Trigonal VTiSn2C4 from first principles

VTiSn2C4 was derived from HfTiSi2C4 (P3m1; itself made from SiC by substitution) by replacing Si by Sn, then replacing Hf by V.

How was it computed?
We optimised the atoms and lattice with plane-wave r2SCAN, keeping the symmetry. For comparison we relaxed it with the hybrid HSE06 and PBEsol.

Computing times, on virtual CPUs of a shared Intel Xeon server
Method | k-points | One run
r2SCAN | 13×13×4 | 2.1 min on 1 CPU
PBEsol | 13×13×4 | 68 s on 1 CPU
r2SCAN+rVV10 | 13×13×4 | 86 s on 1 CPU
HSE06 | 12×12×4 | 89 s on 8 CPUs
PBEsol+DMFT (w2dynamics) | 16×16×4 | not given
One run is the wall time to compute the 8-atom cell from scratch, at fixed geometry with those k-points, plus any analysis of its bands, orbitals and charges, which differs between methods. DMFT's k-points and times are for primitive cells, which can have fewer atoms, and one run covers its bands and all the iterations of its loop.

The formation energy's elemental references include diamond-cubic C. HSE06 tends to make a metal's bands too wide and its moments too large, so a GGA is often nearer to measurement. The density of states is a broadened average over interpolated bands, and can be 20% or more from the value at the Fermi level itself.

What does the calculation predict?
Formation energy (eV/atom): r2SCAN gives 0.376, HSE06 gives 0.462, PBEsol gives 0.508
Volume per atom (Å³): r2SCAN gives 14.19, HSE06 gives 13.99, PBEsol gives 13.99
Density of states at E_F (states/eV per atom): r2SCAN gives 0.33, HSE06 gives 0.18, PBEsol gives 0.36
Highest phonon at Γ (cm⁻¹): r2SCAN gives 703, PBEsol gives 699

It has no band gap in r2SCAN, and the states at the Fermi level are mainly V d. It has none in HSE06 either. Dynamical mean-field theory (PBEsol+DMFT in w2dynamics; U = 4.9 eV and J = 0.64 eV on V d) describes the paramagnet at 600 K. Such results depend on U and J. The paramagnet is a Fermi liquid. It has a mass enhancement of 1.2 and no large unscreened d moment.

What is known of its stability?
At 0 K, r2SCAN finds no imaginary vibration at the zone centre. In r2SCAN it is unstable against its elements.

Where are the atoms?
The crystal is trigonal (P3m1). Its primitive cell in JSON:
{"lattice_angstrom": [[0.0, -2.965, 1.7118], [0.0, 2.965, 1.7118], [-11.1847, 0.0, 0.0]], "species": ["C", "C", "C", "C", "Sn", "Sn", "Ti", "V"], "fractional": [[0.0, 0.0, 0.7572], [0.6667, 0.3333, 0.266], [0.3333, 0.6667, 0.4842], [0.3333, 0.6667, 0.9931], [0.3333, 0.6667, 0.6862], [0.3333, 0.6667, 0.1889], [0.0, 0.0, 0.939], [0.6667, 0.3333, 0.4375]]}